Relaxed structures: TaFeCo4

In TaFeCo4, one Ta atom in 4 was replaced by Sc or Nb. All runs used one cell of 24 atoms, in which the atoms and the lattice relaxed.

TaFeCo4 (F-43m), spin-polarized, relaxed in r2SCAN:
{"group": "F-43m", "cell": {"a": 6.621}, "sites": [["Co", "16e", 0.1246, 0.1246, 0.3754], ["Fe", "4d", 0.25, 0.25, 0.75], ["Ta", "4a", 0, 0, 0]]}

TaFeCo4 (F-43m), spin-polarized, relaxed in HSE06:
{"group": "F-43m", "cell": {"a": 6.702}, "sites": [["Co", "16e", 0.1254, 0.1254, 0.3746], ["Fe", "4d", 0.25, 0.25, 0.75], ["Ta", "4a", 0, 0, 0]]}

Sc substituting for Ta in TaFeCo4 (F-43m), 1 in 4, spin-polarized, relaxed in r2SCAN:
{"group": "P-43m", "cell": {"a": 6.647}, "sites": [["Co", "4e", 0.3758, 0.3758, 0.3758], ["Co", "12i", 0.1264, 0.1264, 0.3779], ["Fe", "4e", 0.2539, 0.2539, 0.7461], ["Sc", "1a", 0, 0, 0], ["Ta", "3c", 0, 0.5, 0.5]]}

Sc substituting for Ta in TaFeCo4 (F-43m), 1 in 4, spin-polarized, relaxed in PBEsol:
{"group": "P-43m", "cell": {"a": 6.551}, "sites": [["Co", "4e", 0.3757, 0.3757, 0.3757], ["Co", "12i", 0.1265, 0.1265, 0.3795], ["Fe", "4e", 0.2534, 0.2534, 0.7466], ["Sc", "1a", 0, 0, 0], ["Ta", "3c", 0, 0.5, 0.5]]}

Sc substituting for Ta in TaFeCo4 (F-43m), 1 in 4, spin-polarized, relaxed in HSE06:
{"group": "P-43m", "cell": {"a": 6.72}, "sites": [["Co", "4e", 0.3758, 0.3758, 0.3758], ["Co", "12i", 0.1268, 0.1268, 0.3765], ["Fe", "4e", 0.2532, 0.2532, 0.7468], ["Sc", "1a", 0, 0, 0], ["Ta", "3c", 0, 0.5, 0.5]]}

Sc substituting for Ta in TaFeCo4 (F-43m), 1 in 4, spin-polarized, relaxed in HSE12s:
{"group": "P-43m", "cell": {"a": 6.9}, "sites": [["Co", "4e", 0.3738, 0.3738, 0.3738], ["Co", "12i", 0.1261, 0.1261, 0.3754], ["Fe", "4e", 0.2514, 0.2514, 0.7486], ["Sc", "1a", 0, 0, 0], ["Ta", "3c", 0, 0.5, 0.5]]}

Nb substituting for Ta in TaFeCo4 (F-43m), 1 in 4, spin-polarized, relaxed in r2SCAN:
{"group": "P-43m", "cell": {"a": 6.624}, "sites": [["Co", "4e", 0.3754, 0.3754, 0.3754], ["Co", "12i", 0.1248, 0.1248, 0.3761], ["Fe", "4e", 0.2502, 0.2502, 0.7498], ["Nb", "1a", 0, 0, 0], ["Ta", "3c", 0, 0.5, 0.5]]}

Nb substituting for Ta in TaFeCo4 (F-43m), 1 in 4, spin-polarized, relaxed in PBEsol:
{"group": "P-43m", "cell": {"a": 6.525}, "sites": [["Co", "4e", 0.3757, 0.3757, 0.3757], ["Co", "12i", 0.1245, 0.1245, 0.376], ["Fe", "4e", 0.2503, 0.2503, 0.7497], ["Nb", "1a", 0, 0, 0], ["Ta", "3c", 0, 0.5, 0.5]]}

Nb substituting for Ta in TaFeCo4 (F-43m), 1 in 4, spin-polarized, relaxed in HSE06:
{"group": "P-43m", "cell": {"a": 6.709}, "sites": [["Co", "4e", 0.3739, 0.3739, 0.3739], ["Co", "12i", 0.1259, 0.1259, 0.3764], ["Fe", "4e", 0.2471, 0.2471, 0.7529], ["Nb", "1a", 0, 0, 0], ["Ta", "3c", 0, 0.5, 0.5]]}
